Trigonal Au7Ag6 from first principles

The starting structure is a calculated one from the Alexandria database (agm003213616).

Our DFT code relaxed the cell in r2SCAN, with our DFT code's soft PAW datasets, plane waves to 500 eV, Gaussian smearing of 0.1 eV. A copy was also relaxed with PBEsol (our DFT code) and the machine-learned potential PET-OMat-S.

Computing times, on virtual CPUs of a shared AMD EPYC server
Method | k-points | One run
r2SCAN (our DFT code) | 7×7×7 | 94 s on 2 CPUs
r2SCAN (VASP) | 7×7×7 | not given
PBEsol (our DFT code) | 7×7×7 | 67 s on 1 CPU
MVS (VASP) | 7×7×7 | not given
HSE06 (our DFT code) | 7×7×7 | 1.9 min on 16 CPUs
PET-OMat-S | n/a | under 1 s on 1 CPU
One run is the wall time to compute the 13-atom cell from scratch, at fixed geometry with those k-points, plus any analysis of its bands, orbitals and charges, which differs between methods.

The density of states is a broadened average over interpolated bands, and can be 20% or more from the value at the Fermi level itself.

data_Au7Ag6
_symmetry_space_group_name_H-M 'R-3m'
_symmetry_Int_Tables_number 166
_cell_length_a 5.476
_cell_length_b 5.476
_cell_length_c 27.9
_cell_angle_alpha 90
_cell_angle_beta 90
_cell_angle_gamma 120
loop_
_atom_site_label
_atom_site_fract_x
_atom_site_fract_y
_atom_site_fract_z
Ag1 0 0 0.1669
Ag2 0 0 0.3452
Ag3 0 0 0.4504
Au1 0 0 0
Au2 0.3362 0.1681 0.0808

Property | r2SCAN | PBEsol | PET-OMat-S
Formation energy (eV/atom) | 0.005 | 0.052 | 0.002
Volume per atom (Å³) | 18.58 | 17.97 | 19.07
Density of states within 0.4 eV of E_F (states/eV per atom) | 0.26 | 0.27 | n/a
Highest phonon at Γ (cm⁻¹) | n/a | 223 | 201

It has no band gap in r2SCAN. It has none in HSE06 either.

At 0 K, PET-OMat-S finds almost no stiffness against one strain.